Relaxed structures: Mg2Pt3Al

In Mg2Pt3Al, one Mg atom in 12 (site 3 of 3) was replaced by Li, Cu or Cd. All runs used one cell of 36 atoms, in which the atoms and the lattice relaxed.

Mg2Pt3Al (started in Cmmm), relaxed in PBEsol (our DFT code):
{"group": "C2/m", "cell": {"a": 4.112, "b": 12.341, "c": 7.067, "beta": 90.01}, "sites": [["Al", "4h", 0, 0.3354, 0.5], ["Mg", "2a", 0, 0, 0], ["Mg", "2c", 0, 0, 0.5], ["Mg", "4g", 0, 0.3329, 0], ["Pt", "4i", 0, 0.5, 0.7382], ["Pt", "8j", 0, 0.1691, 0.2697]]}

Mg2Pt3Al (started in Cmmm), relaxed in BEEF-vdW (VASP):
{"group": "C2/m", "cell": {"a": 4.199, "b": 12.603, "c": 7.102, "beta": 90.02}, "sites": [["Al", "4h", 0, 0.3353, 0.5], ["Mg", "2a", 0, 0, 0], ["Mg", "2c", 0, 0, 0.5], ["Mg", "4g", 0, 0.333, 0], ["Pt", "4i", 0.0001, 0.5, 0.7385], ["Pt", "8j", 0.0002, 0.1694, 0.7304]]}

Mg2Pt3Al (started in Cmmm), relaxed in HSE06 (our DFT code):
{"group": "C2/m", "cell": {"a": 4.124, "b": 12.381, "c": 7.067, "beta": 90.01}, "sites": [["Al", "4h", 0, 0.3353, 0.5], ["Mg", "2a", 0, 0, 0], ["Mg", "2c", 0, 0, 0.5], ["Mg", "4g", 0, 0.333, 0], ["Pt", "4i", 0, 0.5, 0.7374], ["Pt", "8j", 0, 0.1692, 0.7297]]}

Li substituting for Mg (site 3 of 3) in Mg2Pt3Al (Cmmm), 1 in 12, relaxed in r2SCAN (our DFT code):
36
Lattice="-4.1253 0 7.038 6.1827 -6.1864 -0.0031 6.1827 6.1864 -0.0031" pbc="T T T"
Mg 4.08 -4.08 -0.001
Mg 6.177 -2.067 -0.002
Mg 4.086 -0.041 -0.001
Mg 8.244 0.007 -0.004
Mg 2.061 2.055 -0.001
Mg 6.225 2.107 -0.004
Li 8.244 4.121 -0.004
Pt 6.175 0.004 1.832
Pt 10.307 0.007 1.824
Pt 6.175 -4.098 1.883
Pt 4.113 -2.091 1.91
Pt 8.241 -2.092 1.879
Pt 2.061 -0.013 1.853
Pt 4.125 2.086 1.877
Pt 8.244 2.104 1.899
Pt 6.19 4.097 1.894
Al 4.119 -4.152 3.53
Al 2.054 -2.04 3.528
Al 6.181 -2.041 3.515
Mg -0.002 0.001 3.518
Mg 4.121 0.005 3.528
Mg 8.241 0.005 3.502
Al 2.06 2.034 3.503
Al 6.181 2.043 3.515
Al 4.126 4.146 3.505
Pt -0.01 -2.09 5.139
Pt 0.004 2.089 5.149
Pt 4.118 2.104 5.131
Pt 2.066 4.095 5.123
Pt 2.054 -4.1 5.155
Pt 4.121 -2.092 5.151
Pt -2.065 -0.013 5.183
Pt 2.055 0.007 5.205
Pt 6.187 0.004 5.198
Mg 0.003 4.12 7.035
Mg 2.094 6.145 7.034

Li substituting for Mg (site 3 of 3) in Mg2Pt3Al (Cmmm), 1 in 12, relaxed in PBEsol (our DFT code):
36
Lattice="-4.1066 0 7.05 6.1545 -6.1583 -0.0032 6.1545 6.1583 -0.0032" pbc="T T T"
Mg 4.06 -4.06 -0.001
Mg 6.149 -2.058 -0.002
Mg 4.066 -0.042 -0.001
Mg 8.206 0.007 -0.004
Mg 2.051 2.046 -0.001
Li 8.206 4.102 -0.004
Mg 6.191 6.116 -0.004
Pt 6.146 0.004 1.832
Pt 10.26 0.007 1.826
Pt 6.147 -4.079 1.887
Pt 4.093 -2.082 1.912
Pt 8.203 -2.083 1.883
Pt 2.052 -0.015 1.853
Pt 4.106 2.077 1.881
Pt 8.206 2.096 1.901
Pt 6.162 4.078 1.897
Al 4.1 -4.137 3.535
Al 2.044 -2.027 3.535
Al 6.153 -2.027 3.521
Mg -0.002 0.001 3.524
Mg 4.102 0.005 3.534
Mg 8.203 0.005 3.508
Al 2.051 2.021 3.51
Al 6.153 2.029 3.521
Al 4.107 4.132 3.51
Pt -0.012 -2.081 5.148
Pt 4.1 2.096 5.14
Pt 2.058 4.076 5.133
Pt 2.045 -4.081 5.164
Pt 4.102 -2.083 5.158
Pt -2.056 -0.015 5.195
Pt 2.046 0.007 5.216
Pt 6.159 0.004 5.209
Pt 0.004 2.08 5.158
Mg 2.091 2.098 7.046
Mg 0.002 4.1 7.047

Li substituting for Mg (site 3 of 3) in Mg2Pt3Al (Cmmm), 1 in 12, relaxed in BEEF-vdW (VASP):
36
Lattice="-4.1877 0 7.1072 6.2749 -6.2751 -0.0039 6.2749 6.2751 -0.0039" pbc="T T T"
Mg 4.144 -4.141 -0.001
Mg 6.269 -2.096 -0.003
Mg 4.147 -0.041 -0.002
Mg 8.367 0.008 -0.005
Mg 2.092 2.085 -0.001
Li 8.367 4.171 -0.005
Mg 6.311 6.234 -0.004
Pt 6.267 0.005 1.846
Pt 10.46 0.007 1.838
Pt 6.268 -4.152 1.901
Pt 4.174 -2.125 1.926
Pt 8.364 -2.125 1.898
Pt 2.092 -0.015 1.865
Pt 4.186 2.12 1.895
Pt 8.366 2.139 1.914
Pt 6.282 4.152 1.909
Al 6.273 -2.068 3.548
Mg 8.363 0.006 3.535
Al 2.091 2.062 3.538
Al 6.273 2.072 3.548
Al 4.187 4.207 3.539
Al 4.179 -4.213 3.563
Al 2.084 -2.068 3.561
Mg -0.002 0.001 3.552
Mg 4.182 0.006 3.561
Pt 2.085 -4.155 5.205
Pt -0.012 -2.123 5.192
Pt 4.181 -2.125 5.199
Pt -2.096 -0.015 5.24
Pt 0.003 2.123 5.199
Pt 4.179 2.139 5.183
Pt 2.097 4.151 5.175
Pt 2.085 0.007 5.258
Pt 6.279 0.005 5.251
Mg 2.126 2.134 7.102
Mg 0.001 4.179 7.104

Li substituting for Mg (site 3 of 3) in Mg2Pt3Al (Cmmm), 1 in 12, relaxed in HSE06 (our DFT code):
36
Lattice="-4.1229 0 7.0501 6.1767 -6.1757 -0.0044 6.1767 6.1757 -0.0044" pbc="T T T"
Mg 4.074 -4.072 -0.002
Mg 6.172 -2.063 -0.003
Mg 4.08 -0.043 -0.002
Mg 8.236 0.006 -0.006
Mg 2.059 2.052 -0.001
Li 8.236 4.114 -0.006
Pt 6.169 0.004 1.837
Pt 10.296 0.006 1.829
Pt 6.17 -4.089 1.889
Pt 4.11 -2.089 1.916
Pt 8.233 -2.09 1.886
Pt 2.059 -0.011 1.859
Pt 4.119 2.085 1.885
Pt 8.234 2.101 1.905
Pt 6.181 4.088 1.9
Al 4.114 -4.147 3.532
Al 2.051 -2.034 3.528
Al 6.174 -2.034 3.519
Mg -0.003 0.001 3.524
Mg 4.117 0.005 3.532
Mg 8.232 0.005 3.507
Al 2.058 2.028 3.51
Al 6.174 2.037 3.519
Al 4.121 4.142 3.514
Pt -0.009 -2.088 5.143
Pt 4.114 2.101 5.134
Pt 2.062 4.086 5.127
Pt 2.052 -4.091 5.158
Pt 4.115 -2.09 5.152
Pt -2.064 -0.011 5.188
Pt 2.053 0.006 5.209
Pt 6.18 0.004 5.202
Pt 0.002 2.087 5.153
Mg 2.097 2.104 7.045
Mg 0 4.113 7.046
Mg 2.092 6.133 7.045

Cu substituting for Mg (site 3 of 3) in Mg2Pt3Al (Cmmm), 1 in 12, relaxed in r2SCAN (our DFT code):
36
Lattice="-4.1196 0 7.0449 6.1734 -6.1768 -0.0035 6.1734 6.1768 -0.0035" pbc="T T T"
Mg 4.06 -4.061 -0.002
Cu 2.058 -2.052 -0.001
Mg 6.171 -2.065 -0.003
Mg 4.072 -0.051 0
Mg 8.231 0.004 -0.005
Mg 2.058 2.051 -0.001
Mg 6.229 2.116 -0.004
Mg 4.118 4.112 -0.003
Pt 2.058 -0.03 1.849
Pt 6.162 0.005 1.828
Pt 10.293 0.014 1.815
Pt 6.161 -4.093 1.879
Pt 4.095 -2.088 1.915
Pt 8.225 -2.09 1.879
Pt 4.122 2.076 1.869
Pt 8.232 2.118 1.9
Pt 6.193 4.092 1.886
Al 4.112 -4.152 3.544
Al 6.171 -2.039 3.518
Mg -0.002 0.002 3.521
Mg 4.114 0.008 3.538
Mg 8.228 0.008 3.498
Al 2.058 2.025 3.495
Al 6.171 2.039 3.518
Al 4.125 4.139 3.47
Al 2.044 -2.038 3.57
Pt 4.111 2.118 5.136
Pt 2.074 4.089 5.124
Pt 2.047 -4.101 5.17
Pt -0.024 -2.085 5.153
Pt 4.118 -2.09 5.157
Pt -2.062 -0.03 5.193
Pt 2.05 0.014 5.22
Pt 6.18 0.005 5.208
Pt 0.009 2.084 5.16
Mg 2.097 6.126 7.039

Cu substituting for Mg (site 3 of 3) in Mg2Pt3Al (Cmmm), 1 in 12, relaxed in PBEsol (our DFT code):
36
Lattice="-4.1007 0 7.0548 6.1454 -6.1481 -0.0033 6.1454 6.1481 -0.0033" pbc="T T T"
Mg 4.042 -4.041 -0.001
Mg 6.143 -2.056 -0.002
Cu 2.048 -2.045 -0.001
Mg 4.054 -0.052 0
Mg 8.194 0.004 -0.004
Mg 2.048 2.042 -0.001
Pt 2.049 -0.032 1.847
Pt 6.134 0.005 1.829
Pt 10.246 0.013 1.816
Pt 6.133 -4.073 1.883
Pt 4.075 -2.079 1.915
Pt 8.188 -2.081 1.883
Pt 4.103 2.067 1.872
Pt 8.194 2.11 1.899
Pt 6.167 4.073 1.886
Al 4.093 -4.137 3.548
Al 6.143 -2.025 3.523
Mg -0.002 0.001 3.526
Mg 4.095 0.008 3.543
Mg 8.191 0.008 3.503
Al 2.048 2.011 3.501
Al 6.143 2.027 3.523
Al 4.107 4.124 3.475
Al 2.034 -2.024 3.574
Pt 4.093 2.11 5.147
Pt 2.067 4.07 5.134
Pt 2.038 -4.081 5.177
Pt -0.026 -2.075 5.163
Pt 4.099 -2.081 5.163
Pt -2.053 -0.032 5.206
Pt 2.041 0.013 5.23
Pt 6.152 0.005 5.217
Pt 0.009 2.075 5.166
Mg 2.088 6.097 7.049
Mg 2.1 2.107 7.05
Mg -0.002 4.093 7.051

Cu substituting for Mg (site 3 of 3) in Mg2Pt3Al (Cmmm), 1 in 12, relaxed in BEEF-vdW (VASP):
36
Lattice="-4.1814 0 7.1224 6.265 -6.2655 -0.0041 6.265 6.2655 -0.0041" pbc="T T T"
Mg 4.119 -4.117 -0.002
Cu 2.088 -2.083 -0.001
Mg 6.262 -2.094 -0.005
Mg 4.13 -0.055 -0.002
Mg 8.353 0.005 -0.005
Mg 2.088 2.08 -0.001
Mg 4.18 4.171 -0.002
Mg 6.312 6.21 -0.005
Pt 6.254 0.005 1.843
Pt 10.445 0.014 1.832
Pt 6.253 -4.148 1.898
Pt 4.162 -2.122 1.943
Pt 8.348 -2.123 1.899
Pt 2.089 -0.025 1.874
Pt 4.183 2.109 1.888
Pt 8.354 2.147 1.927
Pt 6.279 4.147 1.915
Mg 8.348 0.007 3.535
Al 2.088 2.053 3.534
Al 4.184 4.2 3.512
Al 4.173 -4.212 3.582
Al 2.076 -2.065 3.603
Al 6.263 -2.068 3.556
Mg -0.002 0.004 3.56
Mg 4.177 0.007 3.576
Al 6.263 2.066 3.556
Pt 2.078 -4.157 5.227
Pt -0.018 -2.118 5.201
Pt 4.178 -2.123 5.212
Pt -2.094 -0.025 5.245
Pt 0.007 2.117 5.217
Pt 4.172 2.147 5.185
Pt 2.098 4.143 5.173
Pt 2.081 0.014 5.28
Pt 6.272 0.005 5.269
Mg 2.141 2.149 7.117

Cu substituting for Mg (site 3 of 3) in Mg2Pt3Al (Cmmm), 1 in 12, relaxed in HSE06 (our DFT code):
36
Lattice="-4.1185 0 7.0602 6.1697 -6.1667 -0.0046 6.1697 6.1667 -0.0046" pbc="T T T"
Mg 4.055 -4.053 -0.002
Mg 6.168 -2.061 -0.004
Cu 2.057 -2.049 -0.002
Mg 4.067 -0.054 -0.001
Mg 8.226 0.004 -0.006
Mg 2.057 2.049 -0.002
Pt 6.159 0.004 1.833
Pt 10.286 0.012 1.823
Pt 6.158 -4.085 1.886
Pt 4.098 -2.087 1.927
Pt 8.221 -2.088 1.888
Pt 2.057 -0.022 1.863
Pt 4.118 2.075 1.878
Pt 8.226 2.109 1.912
Pt 6.182 4.084 1.9
Al 4.109 -4.147 3.549
Al 6.167 -2.033 3.524
Mg -0.003 0.003 3.529
Mg 4.113 0.007 3.543
Mg 8.221 0.007 3.505
Al 2.055 2.02 3.504
Al 6.167 2.032 3.524
Al 4.121 4.136 3.486
Al 2.044 -2.031 3.567
Pt 4.108 2.109 5.136
Pt 2.066 4.08 5.126
Pt 2.046 -4.091 5.174
Pt -0.017 -2.083 5.153
Pt 4.113 -2.088 5.16
Pt -2.062 -0.022 5.194
Pt 2.049 0.012 5.225
Pt 6.175 0.004 5.214
Pt 0.007 2.082 5.166
Mg 2.109 2.114 7.055
Mg -0.003 4.106 7.056
Mg 2.098 6.113 7.054

Cd substituting for Mg (site 3 of 3) in Mg2Pt3Al (Cmmm), 1 in 12, relaxed in r2SCAN (our DFT code):
36
Lattice="-4.1298 0 7.0968 6.1946 -6.2025 0 6.1946 6.2025 0" pbc="T T T"
Mg 8.259 -4.131 0
Cd 2.065 -2.065 0
Mg 0.004 -0.003 0.002
Mg 8.259 -0.001 0
Mg 6.202 2.079 0.002
Mg 4.129 4.13 0.004
Pt 6.192 -4.106 1.907
Pt 8.256 -2.098 1.909
Pt 2.067 0.016 1.897
Pt 6.192 -0.002 1.852
Pt 10.324 0.005 1.852
Pt 4.131 2.091 1.904
Pt 6.18 4.105 1.947
Pt 4.146 -2.1 1.954
Pt 8.261 2.089 1.952
Al 6.195 -2.049 3.548
Mg 0 0.01 3.548
Mg 8.252 -0.001 3.541
Al 2.063 2.043 3.538
Al 6.195 2.035 3.548
Al 4.127 4.158 3.524
Al 4.132 -4.16 3.559
Al 2.068 -2.045 3.573
Mg 4.137 -0.001 3.556
Pt 4.129 2.089 5.145
Pt 2.049 4.102 5.143
Pt 2.063 -4.111 5.192
Pt 0.014 -2.098 5.15
Pt 4.133 -2.098 5.187
Pt -2.067 0.016 5.2
Pt 2.065 0.005 5.244
Pt 6.197 -0.002 5.245
Pt 0.003 2.097 5.19
Mg -0.007 -4.123 7.095
Mg 2.066 -2.073 7.092
Mg -0.004 -0.003 7.095

Cd substituting for Mg (site 3 of 3) in Mg2Pt3Al (Cmmm), 1 in 12, relaxed in PBEsol (our DFT code):
36
Lattice="-4.1104 0 7.0986 6.1667 -6.1758 0.0006 6.1667 6.1758 0.0006" pbc="T T T"
Mg 8.222 -4.113 0.001
Cd 2.056 -2.058 0
Mg 0.006 -0.006 0.002
Mg 8.222 -0.001 0.001
Mg 6.176 2.073 0.002
Mg 4.11 4.111 0.004
Pt 6.164 -4.088 1.909
Pt 8.22 -2.09 1.912
Pt 2.058 0.013 1.892
Pt 6.165 -0.002 1.851
Pt 10.278 0.005 1.852
Pt 4.113 2.083 1.907
Pt 8.224 2.084 1.949
Pt 6.156 4.086 1.946
Pt 4.124 -2.091 1.952
Mg 0 0.01 3.549
Mg 8.216 -0.001 3.542
Al 2.054 2.029 3.54
Al 4.109 4.144 3.526
Al 4.114 -4.146 3.56
Al 2.058 -2.031 3.573
Al 6.167 -2.035 3.55
Mg 4.118 -0.001 3.558
Al 6.167 2.022 3.55
Pt 2.043 4.084 5.147
Pt 2.054 -4.093 5.193
Pt 0.011 -2.089 5.154
Pt 4.114 -2.09 5.189
Pt -2.058 0.013 5.207
Pt 2.056 0.005 5.248
Pt 6.17 -0.002 5.249
Pt 0.003 2.088 5.191
Pt 4.11 2.084 5.151
Mg -0.008 -4.103 7.097
Mg 2.057 -2.064 7.095
Mg -0.006 -0.006 7.097

Cd substituting for Mg (site 3 of 3) in Mg2Pt3Al (Cmmm), 1 in 12, relaxed in BEEF-vdW (VASP):
36
Lattice="-4.199 0 7.1488 6.2952 -6.3088 -0.0019 6.2952 6.3088 -0.0019" pbc="T T T"
Mg 8.394 -4.203 -0.003
Cd 2.098 -2.099 -0.001
Mg 0.006 -0.005 0.003
Mg 8.394 0 -0.003
Mg 6.304 2.117 0
Mg 4.197 4.2 0.004
Pt 6.292 -4.172 1.917
Pt 8.389 -2.139 1.92
Pt 2.1 0.024 1.913
Pt 6.292 -0.002 1.855
Pt 10.49 0.005 1.857
Pt 4.197 2.131 1.916
Pt 4.218 -2.142 1.974
Pt 8.393 2.125 1.971
Pt 6.273 4.17 1.967
Al 4.198 -4.233 3.582
Al 2.102 -2.077 3.594
Al 6.294 -2.082 3.572
Mg -0.001 0.013 3.574
Mg 4.206 -0.003 3.58
Mg 8.383 -0.003 3.564
Al 2.095 2.076 3.563
Al 6.294 2.065 3.572
Al 4.191 4.232 3.552
Pt 2.096 -4.178 5.23
Pt 0.02 -2.139 5.179
Pt 4.199 -2.139 5.224
Pt -2.103 0.024 5.235
Pt 0.001 2.137 5.229
Pt 4.195 2.125 5.173
Pt 2.075 4.167 5.171
Pt 2.098 0.005 5.286
Pt 6.296 -0.002 5.288
Mg -0.011 -4.192 7.145
Mg 2.096 -2.109 7.141
Mg -0.009 -0.005 7.144

Cd substituting for Mg (site 3 of 3) in Mg2Pt3Al (Cmmm), 1 in 12, relaxed in HSE06 (our DFT code):
36
Lattice="-4.1228 0 7.1083 6.182 -6.1969 -0.0013 6.182 6.1969 -0.0013" pbc="T T T"
Mg 8.243 -4.127 -0.002
Cd 2.061 -2.064 0
Mg 0.004 -0.003 0.002
Mg 8.243 -0.001 -0.002
Mg 6.189 2.076 0
Mg 4.12 4.126 0.003
Pt 6.179 -4.101 1.914
Pt 8.239 -2.098 1.917
Pt 2.062 0.016 1.903
Pt 6.18 -0.002 1.858
Pt 10.303 0.004 1.858
Pt 4.122 2.092 1.913
Pt 4.137 -2.1 1.962
Pt 8.243 2.089 1.958
Pt 6.167 4.1 1.954
Mg 8.235 -0.001 3.545
Al 2.058 2.037 3.543
Al 4.118 4.157 3.531
Al 4.123 -4.16 3.563
Al 2.062 -2.04 3.576
Al 6.181 -2.044 3.552
Mg -0.001 0.01 3.554
Mg 4.128 -0.001 3.56
Al 6.181 2.03 3.552
Pt 4.12 2.089 5.147
Pt 2.044 4.097 5.144
Pt 2.058 -4.105 5.193
Pt 0.013 -2.097 5.152
Pt 4.123 -2.098 5.188
Pt -2.064 0.016 5.205
Pt 2.06 0.004 5.247
Pt 6.183 -0.002 5.247
Pt 0.001 2.096 5.192
Mg -0.009 -4.121 7.106
Mg 2.06 -2.071 7.103
Mg -0.006 -0.003 7.106
